Relaxed structures: CeAuSb2

Films of CeAuSb2 with (100) faces were cut to different thicknesses. Each has the bulk's composition, and bare surfaces. Indices refer to the conventional cell of the ordered crystal (P4/nmm). The in-plane lattice was held at the bulk's, and all atoms relaxed.

CeAuSb2 (P4/nmm), spin-polarized, relaxed in PBEsol (VASP):
{"group": "P4/nmm", "origin": 2, "cell": {"a": 4.401, "c": 9.838}, "sites": [["Au", "2b", 0.25, 0.75, 0.5], ["Ce", "2c", 0.25, 0.25, 0.753], ["Sb", "2a", 0.25, 0.75, 0], ["Sb", "2c", 0.25, 0.25, 0.3139]]}

The (100) surface of CeAuSb2 (P4/nmm), 4.4 Å film, spin-polarized, relaxed in PBEsol (VASP):
8
Lattice="4.4008 0 0 0 9.8381 0 0 0 15.2004" pbc="T T F"
Sb 0 3.735 6.168
Au 2.2 5.291 6.3
Sb 2.2 9.774 6.646
Ce 0 7.183 7.054
Ce 2.2 2.655 8.146
Sb 0 0.064 8.555
Au 0 4.547 8.9
Sb 2.2 6.104 9.032

The (100) surface of CeAuSb2 (P4/nmm), 6.6 Å film, spin-polarized, relaxed in PBEsol (VASP):
12
Lattice="4.4008 0 0 0 9.8381 0 0 0 17.4008" pbc="T T F"
Sb 0 3.413 6.25
Ce 0 7.244 6.617
Sb 2.2 9.689 6.555
Au 2.2 4.979 6.7
Ce 2.2 2.369 8.7
Au 0 4.706 8.7
Sb 2.2 6.967 8.7
Sb 0 9.754 8.7
Au 2.2 4.979 10.701
Ce 0 7.244 10.784
Sb 2.2 9.689 10.846
Sb 0 3.413 11.15

The (100) surface of CeAuSb2 (P4/nmm), 8.8 Å film, spin-polarized, relaxed in PBEsol (VASP):
16
Lattice="4.4008 0 0 0 9.8381 0 0 0 19.6011" pbc="T T F"
Sb 0 3.573 6.337
Au 2.2 5.131 6.589
Sb 2.2 9.75 6.555
Ce 0 7.274 6.674
Ce 2.2 2.447 8.54
Sb 0 9.807 8.655
Au 0 4.888 8.821
Sb 2.2 6.9 8.822
Sb 0 2.938 10.78
Au 2.2 4.95 10.781
Sb 2.2 0.031 10.946
Ce 0 7.391 11.061
Ce 2.2 2.564 12.927
Sb 0 0.088 13.046
Au 0 4.707 13.012
Sb 2.2 6.265 13.264
